Relaxed structures: HgZn2S2Se

In HgZn2S2Se, every Zn atom was replaced by Mg or Cd. Each began in the structure of HgZn2S2Se, and the atoms and the lattice relaxed within its symmetry.

HgZn2S2Se (P3m1), relaxed in PBEsol (VASP):
{"group": "P3m1", "cell": {"a": 3.969, "c": 9.804}, "sites": [["Hg", "1b", "1/3", "2/3", 0.9935], ["S", "1b", "1/3", "2/3", 0.7365], ["S", "1c", "2/3", "1/3", 0.0994], ["Se", "1a", 0, 0, 0.4188], ["Zn", "1a", 0, 0, 0.6678], ["Zn", "1c", "2/3", "1/3", 0.3341]]}

HgMg2S2Se (P3m1), relaxed in PBEsol (VASP):
{"group": "P3m1", "cell": {"a": 4.128, "c": 10.03}, "sites": [["Hg", "1b", "1/3", "2/3", 0.9973], ["Mg", "1a", 0, 0, 0.6754], ["Mg", "1c", "2/3", "1/3", 0.3294], ["S", "1b", "1/3", "2/3", 0.7434], ["S", "1c", "2/3", "1/3", 0.0857], ["Se", "1a", 0, 0, 0.4187]]}

HgCd2S2Se (P3m1), relaxed in PBEsol (VASP):
{"group": "P3m1", "cell": {"a": 4.198, "c": 10.282}, "sites": [["Cd", "1a", 0, 0, 0.6756], ["Cd", "1c", "2/3", "1/3", 0.3249], ["Hg", "1b", "1/3", "2/3", 0.9997], ["S", "1b", "1/3", "2/3", 0.7513], ["S", "1c", "2/3", "1/3", 0.0796], ["Se", "1a", 0, 0, 0.4189]]}

HgCd2S2Se (P3m1), held on the lattice of HgZn2S2Se, relaxed in PBEsol (VASP):
{"group": "P3m1", "cell": {"a": 3.969, "c": 9.804}, "sites": [["Cd", "1a", 0, 0, 0.6763], ["Cd", "1c", "2/3", "1/3", 0.3231], ["Hg", "1b", "1/3", "2/3", 0.9986], ["S", "1b", "1/3", "2/3", 0.751], ["S", "1c", "2/3", "1/3", 0.0794], ["Se", "1a", 0, 0, 0.4216]]}
